Relaxed structures: SnPb2S3

Films of SnPb2S3 were cut with (001), (010) or (100) faces. Each has the bulk's composition, and bare surfaces. Indices refer to the conventional cell of the ordered crystal (Immm). On the cubic axes of the simpler crystal in which Pb and Sn aren't told apart, (001) is of the type {110}, (010) is of the type {100} and (100) is of the type {110}. The in-plane lattice was held at the bulk's, and all atoms relaxed.

The (001) surface of SnPb2S3 (Immm), 12.4 Å film, relaxed in PBEsol (GPAW):
12
Lattice="5.8413 0 0 0 4.1257 0 0 0 23.363" pbc="T T F"
Pb 0 0 6.464
S 2.921 0 6.688
S 0 2.063 8.236
Sn 2.921 2.063 8.393
Pb 0 0 10.715
S 2.921 0 10.794
S 0 2.063 12.569
Pb 2.921 2.063 12.648
Sn 0 0 14.97
S 2.921 0 15.127
S 0 2.063 16.675
Pb 2.921 2.063 16.899

The (010) surface of SnPb2S3 (Immm), 8.8 Å film, relaxed in PBEsol (GPAW):
18
Lattice="4.1257 0 0 0 12.3897 0 0 0 18.8498" pbc="T T F"
S 0 0 6.638
Pb 2.063 2.085 6.589
S 0 4.195 6.576
Sn 2.063 6.195 6.643
S 0 8.195 6.576
Pb 2.063 10.305 6.589
Sn 0 0 9.425
S 2.063 2.005 9.425
Pb 0 4.103 9.425
S 2.063 6.195 9.425
Pb 0 8.287 9.425
S 2.063 10.385 9.425
S 0 0 12.212
Sn 2.063 6.195 12.207
Pb 2.063 2.085 12.261
S 0 4.195 12.273
S 0 8.195 12.273
Pb 2.063 10.305 12.261

The (100) surface of SnPb2S3 (Immm), 8.3 Å film, relaxed in PBEsol (GPAW):
24
Lattice="5.8413 0 0 0 12.3897 0 0 0 19.1978" pbc="T T F"
Pb 2.921 2.07 6.398
Pb 2.921 10.319 6.398
Sn 2.921 6.195 6.483
S 0 1.995 6.712
S 0 6.195 6.716
S 0 10.395 6.712
S 2.921 4.163 8.139
S 2.921 8.227 8.139
S 2.921 0 8.16
Sn 0 0 8.386
Pb 0 4.132 8.474
Pb 0 8.258 8.474
Pb 2.921 2.063 10.724
Pb 2.921 10.326 10.724
Sn 2.921 6.195 10.812
S 0 6.195 11.038
S 0 2.032 11.059
S 0 10.358 11.059
S 2.921 0 12.482
S 2.921 4.2 12.486
S 2.921 8.19 12.486
Sn 0 0 12.714
Pb 0 4.125 12.8
Pb 0 8.265 12.8
